TiMoC (Cm)

The starting structure is that of Ta2N (P-31m), with Ta replaced by equal parts of Ti and Mo and N replaced by C in one ordered arrangement.

We optimised the atoms and lattice with plane-wave r2SCAN in our DFT code, keeping the symmetry. For comparison we relaxed it with PBEsol (our DFT code).

Computing times, on virtual CPUs of a shared AMD EPYC server
Method | k-points | One run
r2SCAN (our DFT code) | 7×7×7 | 1.8 min on 1 CPU
PBEsol (our DFT code) | 7×7×7 | 63 s on 1 CPU
OFR2 (VASP) | 7×7×7 | not given
LAK (VASP) | 7×7×7 | not given
HSEsol (our DFT code) | 7×7×7 | 83 s on 6 CPUs
HSE06 (our DFT code) | 7×7×7 | 90 s on 6 CPUs
One run is the wall time to compute the 9-atom cell from scratch, at fixed geometry with those k-points, plus any analysis of its bands, orbitals and charges, which differs between methods.

The formation energy's elemental references include diamond-cubic C. The resistivity is only the part that phonons cause in a perfect, ordered crystal, by the Boltzmann equation with harmonic phonons and no thermal expansion. In tests, half of 74 compounds measured 1.1 to 2 times r2SCAN's value, or 1.2 to 2.1 times PBEsol's, in part from their defects. A quarter measured more, carbides often several times as much, and a few about a third less than was computed. The mean over directions is the inverse of the mean conductivity, and is near a polycrystal's value.

The crystal is monoclinic (Cm). Its primitive cell in JSON:
{"lattice_angstrom": [[2.6206, -4.5273, -0.0076], [2.6206, 4.5273, -0.0076], [-0.0145, 0.0, 4.7546]], "species": ["C", "C", "C", "Ti", "Ti", "Ti", "Mo", "Mo", "Mo"], "fractional": [[0.6698, 0.3366, 0.5003], [0.3366, 0.6698, 0.5003], [0.0054, 0.0054, 0.0013], [0.6594, 0.9978, 0.2396], [0.9978, 0.6594, 0.2396], [0.6581, 0.6581, 0.7654], [0.3369, 0.3369, 0.2599], [0.3369, 0.9991, 0.7468], [0.9991, 0.3369, 0.7468]]}

Method | Formation energy (eV/atom) | Volume per atom (Å³) | Resistivity from phonons at 300 K (mean over directions), in μΩ cm | Bulk modulus (GPa)
r2SCAN | −0.568 | 12.54 | 71.2 | n/a
PBEsol | −0.543 | 12.29 | 66.5 | 255

It has no band gap in r2SCAN, and the states at the Fermi level are mainly Mo d and Ti d. It has none in HSEsol or HSE06 either.

At 0 K, r2SCAN finds no imaginary vibration in a supercell of 108 atoms.